Relaxed structures from a DFT study of Sn on Li's site in LiNbO3 (R3c)

They can include metastable forms and reference structures, such as a clean host or a free molecule. Learned potentials proposed many of the starting structures, and made any amorphous part.

A periodic cell (Li15Nb16O48Sn, charge +3), relaxed in HSE06:
80
Lattice="-5.1376 -8.8986 0 -10.2753 0 0 -5.1376 -2.9662 -9.2559" pbc="T T T"
Sn -5.135 -2.965 -9.226
Nb -17.824 -10.33 -8.56
Nb -12.958 -10.269 -8.557
Nb -15.447 -6.087 -8.555
Nb -10.273 -5.929 -8.511
O -9.341 -10.652 -7.769
O -14.819 -4.381 -7.77
O -6.654 -2.769 -7.767
O -12.211 -8.848 -7.657
O -9.257 -7.239 -7.657
O -11.918 -6.165 -7.661
O -6.784 -6.152 -7.663
O -9.65 -4.397 -7.655
O -11.828 -2.793 -7.659
O -14.493 -10.576 -7.632
O -17.318 -8.854 -7.628
O -14.424 -7.269 -7.628
Li -10.253 -8.905 -7.014
Li -12.853 -4.46 -7.017
Li -7.709 -4.431 -7.014
Li -15.409 -8.9 -6.824
Nb -12.831 -7.398 -6.192
Nb -7.724 -7.409 -6.192
Nb -10.271 -2.98 -6.192
Nb -5.138 -2.964 -6.147
O -8.721 -8.733 -5.356
O -13.482 -5.879 -5.352
O -16.039 -10.35 -5.347
O -10.921 -10.337 -5.349
O -13.844 -8.714 -5.349
O -16.36 -7.629 -5.34
O -11.196 -7.617 -5.311
O -8.352 -5.879 -5.319
O -11.281 -4.296 -5.321
O -6.133 -4.289 -5.344
O -13.77 -3.166 -5.341
O -8.63 -3.182 -5.346
Li -17.958 -10.352 -4.671
Li -12.873 -10.372 -4.673
Li -15.399 -5.96 -4.67
Li -10.272 -5.929 -4.689
Nb -15.408 -8.894 -3.909
Nb -10.301 -8.859 -3.924
Nb -7.72 -4.488 -3.926
Nb -12.795 -4.438 -3.927
O -11.893 -9.111 -3.023
O -6.77 -9.123 -3.037
O -14.785 -7.375 -3.031
O -9.635 -7.367 -3.008
O -11.837 -5.765 -3.008
O -6.715 -5.743 -3.016
O -9.35 -4.665 -3.01
O -4.203 -4.666 -3.037
O -12.216 -2.941 -3.02
O -7.067 -2.924 -3.037
O -9.268 -1.304 -3.031
O -4.136 -1.31 -3.035
Li -12.876 -7.459 -2.35
Li -7.646 -7.427 -2.352
Li -5.133 -2.964 -2.341
Li -10.294 -2.91 -2.35
Nb -10.276 -5.925 -1.667
Nb -5.055 -5.832 -1.665
Nb -7.665 -1.601 -1.667
Nb -2.692 -1.456 -1.666
O -13.55 -8.87 -0.758
O -6.092 -7.302 -0.758
O -11.184 -1.624 -0.755
O -8.34 -8.854 -0.719
O -11.282 -7.25 -0.724
O -13.779 -6.146 -0.709
O -8.634 -6.142 -0.715
O -10.913 -4.399 -0.722
O -5.763 -4.41 -0.718
O -8.711 -2.792 -0.717
O -3.579 -2.782 -0.722
O -6.08 -1.702 -0.712
Li -7.647 -4.41 -0.008
Li -2.627 -4.412 -0.006
Li -5.135 -0.063 -0.009

A periodic cell (Li15Nb16O48Sn, charge +1), relaxed in HSE06:
80
Lattice="-5.1376 -8.8986 0 -10.2753 0 0 -5.1376 -2.9662 -9.2559" pbc="T T T"
Li -12.817 -7.379 -9.248
Li -7.741 -7.413 -9.244
Li -10.247 -3.005 -9.246
Nb -17.855 -10.362 -8.526
Nb -12.916 -10.289 -8.525
Nb -15.45 -6.05 -8.525
Nb -10.271 -5.936 -8.497
O -9.284 -10.643 -7.718
O -14.833 -4.443 -7.712
O -6.697 -2.734 -7.718
O -14.517 -10.577 -7.636
O -17.299 -8.843 -7.627
O -12.209 -8.843 -7.61
O -14.414 -7.296 -7.629
O -9.272 -7.262 -7.639
O -6.789 -6.167 -7.617
O -11.923 -6.149 -7.644
O -9.627 -4.408 -7.639
O -11.822 -2.806 -7.614
Li -10.248 -8.925 -6.992
Li -12.872 -4.466 -6.996
Li -7.693 -4.429 -6.993
Li -15.406 -8.906 -6.863
Nb -12.843 -7.415 -6.192
Nb -7.702 -7.419 -6.192
Nb -10.271 -2.966 -6.195
Nb -5.132 -2.969 -6.223
O -10.89 -10.331 -5.394
O -8.7 -8.755 -5.352
O -13.505 -5.89 -5.351
O -6.154 -4.271 -5.388
O -13.775 -3.201 -5.381
O -16.034 -10.354 -5.309
O -13.844 -8.717 -5.307
O -16.359 -7.634 -5.296
O -11.201 -7.61 -5.312
O -8.355 -5.894 -5.324
O -11.265 -4.296 -5.32
O -8.621 -3.159 -5.343
Li -12.818 -10.368 -4.666
Li -5.154 -5.917 -4.665
Li -12.836 -1.509 -4.661
Li -10.268 -5.933 -4.649
Nb -15.406 -8.901 -3.864
Nb -10.265 -8.88 -3.94
Nb -12.819 -4.467 -3.938
Nb -7.723 -4.457 -3.938
O -11.885 -9.144 -3.087
O -6.692 -5.729 -3.077
O -4.22 -4.642 -3.054
O -12.24 -2.94 -3.078
O -7.03 -2.928 -3.053
O -4.15 -1.347 -3.051
O -6.759 -9.138 -2.978
O -14.792 -7.386 -2.967
O -9.614 -7.391 -3.022
O -11.858 -5.78 -3.022
O -9.343 -4.647 -3.028
O -9.264 -1.302 -2.975
Li -12.838 -7.468 -2.324
Li -7.663 -7.399 -2.322
Li -5.132 -2.973 -2.342
Li -10.307 -2.947 -2.319
Nb -10.269 -5.937 -1.621
Nb -5.112 -5.798 -1.637
Nb -7.596 -1.571 -1.64
Nb -2.695 -1.535 -1.637
O -13.17 -8.841 -0.761
O -8.302 -8.892 -0.699
O -11.213 -7.237 -0.679
O -6.3 -6.997 -0.749
O -13.821 -6.163 -0.687
O -8.672 -6.1 -0.678
O -10.922 -4.473 -0.678
O -5.794 -4.342 -0.719
O -3.622 -2.854 -0.719
O -8.701 -2.746 -0.696
O -11.346 -1.973 -0.747
O -5.998 -1.721 -0.713
Sn -15.408 -8.901 -0.304

A periodic cell (Li15Nb16O48Sn, charge +2, net moment 1 μB), relaxed in HSE06:
80
Lattice="-5.1376 -8.8986 0 -10.2753 0 0 -5.1376 -2.9662 -9.2559" pbc="T T T"
Li -7.755 -7.378 -9.236
Sn -5.128 -2.963 -9.208
Nb -17.787 -10.341 -8.576
Nb -12.963 -10.257 -8.563
Nb -15.463 -6.118 -8.603
Nb -10.273 -5.925 -8.512
O -9.358 -10.645 -7.764
O -6.676 -2.766 -7.772
O -12.208 -8.845 -7.653
O -9.271 -7.24 -7.658
O -11.918 -6.156 -7.66
O -14.832 -4.359 -7.747
O -9.643 -4.399 -7.653
O -14.498 -10.57 -7.631
O -17.327 -8.855 -7.605
O -14.406 -7.263 -7.637
O -6.803 -6.144 -7.634
O -11.828 -2.816 -7.631
Li -10.237 -8.924 -7.009
Li -12.879 -4.462 -7.034
Li -7.693 -4.431 -7.033
Li -15.411 -8.887 -6.837
Nb -12.839 -7.391 -6.2
Nb -7.704 -7.395 -6.219
Nb -10.275 -2.98 -6.196
Nb -5.118 -2.976 -6.162
O -10.928 -10.35 -5.366
O -13.852 -8.71 -5.354
O -8.734 -8.719 -5.356
O -13.484 -5.873 -5.351
O -8.623 -3.171 -5.357
O -16.038 -10.352 -5.342
O -16.358 -7.629 -5.333
O -11.206 -7.615 -5.314
O -8.357 -5.881 -5.323
O -11.27 -4.299 -5.309
O -6.124 -4.291 -5.348
O -13.758 -3.163 -5.328
Li -12.861 -10.364 -4.679
Li -17.962 -10.333 -4.688
Li -15.398 -5.956 -4.665
Li -10.263 -5.943 -4.689
Nb -10.286 -8.874 -3.952
Nb -7.714 -4.488 -3.952
Nb -15.406 -8.891 -3.907
Nb -12.788 -4.434 -3.922
O -11.903 -9.124 -3.034
O -6.772 -9.119 -3.04
O -14.775 -7.374 -3.029
O -9.629 -7.425 -3.008
O -11.833 -5.772 -3.018
O -6.711 -5.743 -3.024
O -4.197 -4.665 -3.034
O -9.339 -4.643 -3.047
O -12.198 -2.947 -3.008
O -7.069 -2.92 -3.017
O -9.274 -1.305 -3.037
O -4.124 -1.336 -3.047
Li -7.65 -7.418 -2.358
Li -12.847 -7.467 -2.329
Li -5.134 -2.969 -2.342
Li -10.279 -2.913 -2.349
Nb -10.234 -5.916 -1.725
Nb -5.058 -5.831 -1.659
Nb -7.646 -1.589 -1.685
Nb -2.697 -1.454 -1.666
O -13.552 -8.865 -0.756
O -6.092 -7.302 -0.759
O -8.352 -8.857 -0.724
O -11.336 -7.271 -0.68
O -13.798 -6.131 -0.696
O -8.604 -6.144 -0.723
O -10.947 -4.365 -0.666
O -5.771 -4.402 -0.72
O -8.718 -2.765 -0.71
O -3.576 -2.785 -0.716
O -6.07 -1.697 -0.71
O -11.194 -1.61 -0.748
Li -7.659 -4.4 -0.013
Li -5.151 -0.041 -0.021

A periodic cell (Li15Nb16O48Sn, charge +3), relaxed in DD-RSH-CAM:
80
Lattice="-5.1376 -8.8986 0 -10.2753 0 0 -5.1376 -2.9662 -9.2559" pbc="T T T"
Sn -5.135 -2.965 -9.222
Nb -17.829 -10.329 -8.562
Nb -12.957 -10.274 -8.559
Nb -15.444 -6.084 -8.557
Nb -10.273 -5.929 -8.512
O -9.335 -10.669 -7.776
O -14.837 -4.378 -7.777
O -6.643 -2.755 -7.774
O -12.234 -8.854 -7.658
O -9.249 -7.216 -7.655
O -11.903 -6.182 -7.659
O -6.767 -6.169 -7.664
O -9.673 -4.402 -7.654
O -11.822 -2.771 -7.66
O -14.474 -10.595 -7.629
O -17.344 -8.861 -7.626
O -14.417 -7.243 -7.626
Li -10.255 -8.901 -7.02
Li -12.85 -4.46 -7.023
Li -7.711 -4.434 -7.021
Li -15.409 -8.899 -6.829
Nb -12.831 -7.398 -6.192
Nb -7.723 -7.408 -6.192
Nb -10.271 -2.98 -6.192
Nb -5.138 -2.964 -6.146
O -8.729 -8.71 -5.351
O -16.019 -10.353 -5.348
O -10.9 -10.342 -5.345
O -13.852 -8.696 -5.349
O -16.372 -7.645 -5.341
O -11.21 -7.634 -5.307
O -13.458 -5.884 -5.347
O -8.33 -5.884 -5.314
O -11.288 -4.274 -5.316
O -6.14 -4.268 -5.341
O -13.785 -3.182 -5.337
O -8.646 -3.201 -5.342
Li -12.875 -10.373 -4.68
Li -17.958 -10.349 -4.678
Li -15.396 -5.962 -4.677
Li -10.273 -5.929 -4.698
Nb -15.409 -8.895 -3.911
Nb -10.303 -8.859 -3.92
Nb -7.719 -4.489 -3.922
Nb -12.795 -4.437 -3.922
O -11.882 -9.127 -3.02
O -6.757 -9.135 -3.038
O -14.802 -7.38 -3.032
O -9.66 -7.37 -3.004
O -11.827 -5.742 -3.004
O -6.707 -5.726 -3.013
O -9.334 -4.686 -3.006
O -4.189 -4.685 -3.03
O -12.235 -2.943 -3.017
O -7.092 -2.927 -3.03
O -9.264 -1.287 -3.033
O -4.126 -1.288 -3.028
Li -12.878 -7.461 -2.357
Li -7.643 -7.427 -2.359
Li -10.295 -2.907 -2.357
Li -5.133 -2.964 -2.346
Nb -10.275 -5.926 -1.664
Nb -5.053 -5.839 -1.664
Nb -7.672 -1.599 -1.665
Nb -2.686 -1.451 -1.664
O -13.555 -8.879 -0.753
O -6.083 -7.301 -0.753
O -8.324 -8.856 -0.721
O -11.294 -7.229 -0.721
O -13.788 -6.159 -0.711
O -8.646 -6.163 -0.712
O -10.889 -4.399 -0.719
O -5.74 -4.419 -0.716
O -8.717 -2.777 -0.719
O -3.583 -2.758 -0.719
O -6.099 -1.717 -0.71
O -11.189 -1.615 -0.749
Li -7.641 -4.411 -0.015
Li -2.629 -4.407 -0.013
Li -5.138 -0.067 -0.016

A periodic cell (Li15Nb16O48Sn, charge +1), relaxed in DD-RSH-CAM:
80
Lattice="-5.1376 -8.8986 0 -10.2753 0 0 -5.1376 -2.9662 -9.2559" pbc="T T T"
Li -7.741 -7.41 -9.253
Nb -17.861 -10.366 -8.527
Nb -12.909 -10.292 -8.525
Nb -15.451 -6.042 -8.527
Nb -10.27 -5.936 -8.496
O -9.274 -10.658 -7.719
O -14.852 -4.444 -7.712
O -6.687 -2.717 -7.719
O -14.499 -10.593 -7.635
O -17.323 -8.851 -7.628
O -12.233 -8.845 -7.609
O -14.409 -7.271 -7.629
O -9.263 -7.241 -7.638
O -11.909 -6.166 -7.642
O -6.776 -6.186 -7.616
O -9.649 -4.41 -7.638
O -11.81 -2.785 -7.613
Li -10.249 -8.922 -6.994
Li -12.868 -4.465 -6.998
Li -7.695 -4.43 -6.995
Li -15.406 -8.906 -6.875
Nb -12.84 -7.416 -6.193
Nb -7.703 -7.416 -6.194
Nb -10.273 -2.969 -6.195
Nb -5.133 -2.969 -6.233
O -10.867 -10.339 -5.387
O -6.16 -4.249 -5.382
O -13.792 -3.218 -5.376
O -16.014 -10.356 -5.313
O -13.851 -8.7 -5.312
O -8.708 -8.732 -5.346
O -16.371 -7.65 -5.301
O -11.214 -7.629 -5.311
O -13.48 -5.895 -5.345
O -8.333 -5.898 -5.321
O -11.274 -4.276 -5.318
O -8.637 -3.179 -5.339
Li -12.817 -10.368 -4.67
Li -10.268 -5.933 -4.659
Li -5.156 -5.917 -4.669
Li -12.835 -1.511 -4.666
Nb -15.406 -8.901 -3.863
Nb -10.262 -8.879 -3.937
Nb -12.82 -4.47 -3.937
Nb -7.724 -4.455 -3.937
O -11.869 -9.162 -3.083
O -6.685 -5.708 -3.075
O -12.263 -2.944 -3.076
O -6.748 -9.154 -2.986
O -14.812 -7.386 -2.976
O -9.638 -7.393 -3.018
O -11.848 -5.757 -3.018
O -9.328 -4.667 -3.022
O -4.206 -4.661 -3.046
O -7.054 -2.931 -3.045
O -9.254 -1.284 -2.983
O -4.14 -1.324 -3.043
Li -12.843 -7.47 -2.33
Li -7.659 -7.402 -2.327
Li -5.132 -2.972 -2.346
Li -10.306 -2.94 -2.325
Nb -10.27 -5.936 -1.622
Nb -5.114 -5.808 -1.634
Nb -7.604 -1.563 -1.636
Nb -2.684 -1.532 -1.633
O -13.163 -8.842 -0.759
O -8.282 -8.897 -0.699
O -11.232 -7.209 -0.679
O -6.304 -6.991 -0.75
O -13.836 -6.179 -0.688
O -8.688 -6.129 -0.676
O -10.891 -4.47 -0.677
O -5.767 -4.348 -0.716
O -3.63 -2.828 -0.716
O -8.706 -2.727 -0.695
O -11.35 -1.979 -0.747
O -6.017 -1.741 -0.71
Sn -15.409 -8.901 -0.287
Li -7.676 -4.416 -0.001
Li -5.114 -0.039 0.001

A periodic cell (Li15Nb16O48Sn, charge +2, net moment 1 μB), relaxed in DD-RSH-CAM:
80
Lattice="-5.1376 -8.8986 0 -10.2753 0 0 -5.1376 -2.9662 -9.2559" pbc="T T T"
Li -7.751 -7.369 -9.245
Sn -5.129 -2.96 -9.2
Nb -17.79 -10.335 -8.572
Nb -12.963 -10.265 -8.559
Nb -15.476 -6.117 -8.593
Nb -10.273 -5.926 -8.516
O -9.355 -10.667 -7.773
O -14.849 -4.356 -7.764
O -6.663 -2.756 -7.783
O -12.231 -8.853 -7.654
O -9.261 -7.219 -7.661
O -11.904 -6.172 -7.66
O -9.668 -4.404 -7.654
O -14.485 -10.588 -7.632
O -17.342 -8.854 -7.609
O -14.407 -7.239 -7.633
O -6.788 -6.152 -7.627
O -11.828 -2.792 -7.625
Li -10.237 -8.924 -7.018
Li -12.877 -4.46 -7.041
Li -7.697 -4.433 -7.036
Li -15.41 -8.888 -6.835
Nb -12.841 -7.393 -6.202
Nb -7.709 -7.399 -6.21
Nb -10.276 -2.977 -6.198
Nb -5.116 -2.976 -6.163
O -10.902 -10.355 -5.366
O -13.859 -8.693 -5.351
O -8.735 -8.707 -5.363
O -8.636 -3.186 -5.36
O -16.019 -10.353 -5.341
O -16.371 -7.645 -5.331
O -11.221 -7.634 -5.313
O -13.46 -5.882 -5.348
O -8.333 -5.887 -5.319
O -11.276 -4.276 -5.305
O -6.128 -4.271 -5.349
O -13.774 -3.182 -5.324
Li -12.859 -10.364 -4.685
Li -17.962 -10.334 -4.69
Li -15.396 -5.956 -4.669
Li -10.262 -5.94 -4.7
Nb -15.406 -8.892 -3.904
Nb -10.288 -8.87 -3.946
Nb -7.716 -4.48 -3.944
Nb -12.787 -4.437 -3.921
O -9.319 -4.641 -3.053
O -11.887 -9.137 -3.034
O -6.759 -9.132 -3.038
O -14.794 -7.38 -3.027
O -9.638 -7.43 -3.022
O -11.823 -5.751 -3.017
O -6.704 -5.721 -3.02
O -4.181 -4.685 -3.026
O -12.219 -2.951 -3.006
O -7.081 -2.918 -3.022
O -9.268 -1.292 -3.034
O -4.117 -1.313 -3.041
Li -7.644 -7.417 -2.363
Li -10.286 -2.909 -2.352
Li -12.845 -7.471 -2.329
Li -5.132 -2.967 -2.348
Nb -10.234 -5.917 -1.724
Nb -5.056 -5.843 -1.657
Nb -7.662 -1.588 -1.675
Nb -2.689 -1.447 -1.666
O -13.567 -8.877 -0.752
O -6.081 -7.31 -0.754
O -8.339 -8.86 -0.726
O -11.353 -7.273 -0.677
O -8.614 -6.163 -0.714
O -13.807 -6.144 -0.694
O -5.747 -4.412 -0.72
O -10.932 -4.346 -0.654
O -8.72 -2.761 -0.718
O -3.581 -2.758 -0.717
O -6.095 -1.712 -0.709
O -11.194 -1.592 -0.743
Li -7.651 -4.405 -0.014
Li -5.161 -0.046 -0.027
